Pd4Au3In2 (C2/m)

The starting structure is a calculated one from the Alexandria database (agm005636793).

Method
The DFT code relaxed the cell in r2SCAN, with the DFT code's soft PAW datasets, plane waves to 500 eV, Gaussian smearing of 0.1 eV. A copy was also relaxed with the hybrid HSE06, PBEsol and the machine-learned potential MACE-MPA-0.

Computing times, on virtual CPUs of a shared AMD EPYC server
Method | k-points | One run
r2SCAN | 8×8×4 | 98 s on 1 CPU
PBEsol | 8×8×4 | 79 s on 1 CPU
r2SCAN (second run) | 8×8×4 | 53 s on 1 CPU
HSE06 | 8×8×4 | 54 s on 8 CPUs
HSEsol | 8×8×4 | 49 s on 8 CPUs
MACE-MPA-0 | n/a | under 1 s on 1 CPU
One run is the wall time to compute the 9-atom cell from scratch, at fixed geometry with those k-points, plus any analysis of its bands, orbitals and charges, which differs between methods.

HSE06 tends to make a metal's bands too wide and its moments too large, so a GGA is often nearer to measurement. The density of states is a broadened average over interpolated bands, and can be 20% or more from the value at the Fermi level itself.

Properties
Property | r2SCAN | HSE06 | PBEsol | MACE-MPA-0
Formation energy (eV/atom) | −0.395 | −0.489 | −0.366 | −0.358
Volume per atom (Å³) | 16.82 | 16.86 | 16.41 | 17.32
Bulk modulus (GPa) | 151 | n/a | 165 | 123
Density of states within 0.4 eV of E_F (states/eV per atom) | 0.31 | 0.25 | 0.34 | n/a
Shear modulus (GPa) | 35 | n/a | 39 | 31
Debye temperature from elasticity (K) | 210 | n/a | 220 | 199

It has no band gap in r2SCAN. It has none in HSE06 or HSEsol either.

Stability
At 0 K, PBEsol finds no imaginary vibration at the zone centre.

Structure
data_Pd4Au3In2
_symmetry_space_group_name_H-M 'C2/m'
_symmetry_Int_Tables_number 12
_cell_length_a 8.489
_cell_length_b 4.228
_cell_length_c 8.575
_cell_angle_alpha 90
_cell_angle_beta 100.41
_cell_angle_gamma 90
loop_
_atom_site_label
_atom_site_fract_x
_atom_site_fract_y
_atom_site_fract_z
Pd1 0.0016 0 0.3263
Pd2 0.3323 0 0.1107
In1 0.6694 0 0.2192
Au1 0 0 0
Au2 0.3375 0 0.4466